Crystal record: Sn2FeH6 (Fm-3m)

Sn2FeH6 was modelled from Pb2FeH6 (Fm-3m; itself made from Sr2FeH6 by substitution) by replacing Pb by Sn.

VASP relaxed the cell in PBE, with PBE PAW potentials (H, Fe, Sn_d), a 520 eV cutoff, Gaussian smearing of 0.02 eV. That geometry also served for r2SCAN (GPAW). A copy was also relaxed with the machine-learned potential MACE-MPA-0 and revPBE (Quantum ESPRESSO).

Computing times, on virtual CPUs of a shared server
Method | k-points | One run
PBE (VASP) | 6×6×6 | not given
revPBE (Quantum ESPRESSO) | 6×6×6 | 52 s on 1 CPU
r2SCAN (GPAW) | 6×6×6 | not given
MACE-MPA-0 | n/a | under 1 s on 1 CPU
One run is the wall time to compute the 9-atom cell from scratch, at fixed geometry with those k-points, plus any analysis of its bands, orbitals and charges, which differs between methods.

A machine-learned potential finds that this structure, once disturbed, distorts and gains at least 101 meV per atom. The properties listed below are for a state with no moment on Fe.

data_Sn2FeH6
_symmetry_space_group_name_H-M 'Fm-3m'
_symmetry_Int_Tables_number 225
_cell_length_a 7.201
_cell_length_b 7.201
_cell_length_c 7.201
_cell_angle_alpha 90
_cell_angle_beta 90
_cell_angle_gamma 90
loop_
_atom_site_label
_atom_site_fract_x
_atom_site_fract_y
_atom_site_fract_z
H1 0 0 0.2254
Fe1 0 0 0
Sn1 0.25 0.25 0.25

Fe has 6 H at 1.62 Å.

At 0 K, MACE-MPA-0 finds it unstable against strain. In PBE it is unstable against its elements.

Property | PBE | MACE-MPA-0 | r2SCAN | revPBE
Band gap (eV) | 0.00 | n/a | 0.30 | 0.18
Formation energy (eV/atom) | 0.267 | 0.234 | n/a | n/a
Volume per atom (Å³) | 10.37 | 10.58 | n/a | 10.74
Highest TO phonon at Γ (cm⁻¹) | 1540 | 1537 | n/a | n/a

It has no band gap in PBE.